Relaxed structures: VMoGe4

A uniaxial stress strained VMoGe4 along [100]. Positive strain is tensile. Indices refer to the conventional cell of the ordered crystal (P21/m). The atoms and the rest of the lattice relaxed, so that the only stress is the imposed one.

VMoGe4 (P21/m), -1% uniaxial strain along [100], relaxed in PBEsol (GPAW):
{"group": "P2_1/m", "cell": {"a": 6.241, "b": 3.41, "c": 8.546, "beta": 90.07}, "sites": [["Ge", "2e", 0.0618, 0.75, 0.6331], ["Ge", "2e", 0.1379, 0.75, 0.046], ["Ge", "2e", 0.3643, 0.25, 0.5402], ["Ge", "2e", 0.4338, 0.25, 0.1376], ["Mo", "2e", 0.2483, 0.25, 0.8277], ["V", "2e", 0.2519, 0.75, 0.3283]]}

VMoGe4 (P21/m), -2% uniaxial strain along [100], relaxed in PBEsol (GPAW):
{"group": "P2_1/m", "cell": {"a": 6.178, "b": 3.424, "c": 8.559, "beta": 90.08}, "sites": [["Ge", "2e", 0.062, 0.75, 0.6336], ["Ge", "2e", 0.1388, 0.75, 0.0452], ["Ge", "2e", 0.3636, 0.25, 0.5395], ["Ge", "2e", 0.433, 0.25, 0.1382], ["Mo", "2e", 0.2481, 0.25, 0.8271], ["V", "2e", 0.2521, 0.75, 0.3277]]}

VMoGe4 (P21/m), -3% uniaxial strain along [100], relaxed in PBEsol (GPAW):
{"group": "P2_1/m", "cell": {"a": 6.115, "b": 3.438, "c": 8.573, "beta": 90.09}, "sites": [["Ge", "2e", 0.0621, 0.75, 0.6342], ["Ge", "2e", 0.1396, 0.75, 0.0444], ["Ge", "2e", 0.3628, 0.25, 0.5389], ["Ge", "2e", 0.4322, 0.25, 0.1389], ["Mo", "2e", 0.248, 0.25, 0.8265], ["V", "2e", 0.2522, 0.75, 0.327]]}

VMoGe4 (P21/m), -3% uniaxial strain along [100], other dimensions held, relaxed in PBEsol (GPAW):
{"group": "P2_1/m", "cell": {"a": 6.115, "b": 3.396, "c": 8.534, "beta": 90.06}, "sites": [["Ge", "2e", 0.0615, 0.75, 0.6331], ["Ge", "2e", 0.1393, 0.75, 0.0453], ["Ge", "2e", 0.3631, 0.25, 0.5394], ["Ge", "2e", 0.4328, 0.25, 0.1383], ["Mo", "2e", 0.2478, 0.25, 0.8266], ["V", "2e", 0.2524, 0.75, 0.3273]]}
